Crystal record: Ru2Co8Ni (C2/m)

Ru2Co8Ni was built from Rh2Co8Ni (C2/m) by replacing Rh by Ru.

The geometry is from r2SCAN (500 eV cutoff) under symmetry constraints. Single-point runs followed with the hybrid HSE06. Values from PBEsol follow a separate relaxation.

Computing times, on virtual CPUs of a shared AMD EPYC server
Method | k-points | One run
r2SCAN | 9×6×9 | 3.9 min on 2 CPUs
PBEsol | 9×6×9 | 2 min on 2 CPUs
HSE06 | 9×6×9 | 3 min on 16 CPUs
One run is the wall time to compute the 11-atom cell from scratch, at fixed geometry with those k-points, plus any analysis of its bands, orbitals and charges, which differs between methods.

r2SCAN tends to overstate a metal's moments. HSE06 tends to make a metal's bands too wide and its moments too large, so a GGA is often nearer to measurement. The density of states is a broadened average over interpolated bands, and can be 20% or more from the value at the Fermi level itself. Bulk Ru2Co8Ni was computed with parallel spins. At its relaxed geometry under PBEsol, the lower of two antiparallel starts ends within 15 meV per magnetic atom, so the true order is left open. That test may not hold for r2SCAN, which finds much larger moments.

The crystal is monoclinic (C2/m). Its primitive cell in POSCAR format:
Ru2Co8Ni
1.0
0 3.5928 0
-1.5447 0 5.4727
6.4465 -1.7964 -0.0083
Co Ni Ru
8 1 2
Direct
0.0851 0.4455 0.1703
0.9149 0.5545 0.8298
0.1767 0.9083 0.3534
0.8233 0.0917 0.6466
0.368 0.8309 0.7359
0.632 0.1691 0.2641
0.458 0.273 0.916
0.542 0.727 0.084
0 0 0
0.2749 0.3584 0.5497
0.7251 0.6416 0.4503

Property | Method and value
Formation energy (eV/atom) | r2SCAN gives 0.080, PBEsol gives 0.107
Spin moment per atom (μB) | r2SCAN gives 1.65, HSE06 gives 1.75, PBEsol gives 0.97
Volume per atom (Å³) | r2SCAN gives 11.52, PBEsol gives 10.88
Density of states within 0.4 eV of E_F (states/eV per atom) | r2SCAN gives 0.89, HSE06 gives 0.36, PBEsol gives 1.43

It has no band gap in r2SCAN, and the states at the Fermi level are mainly Co d. It has none in HSE06 either.

At 0 K, the machine-learned potential PET-OMat-S finds no imaginary vibration in a supercell of 22 atoms. In r2SCAN it is unstable against its elements.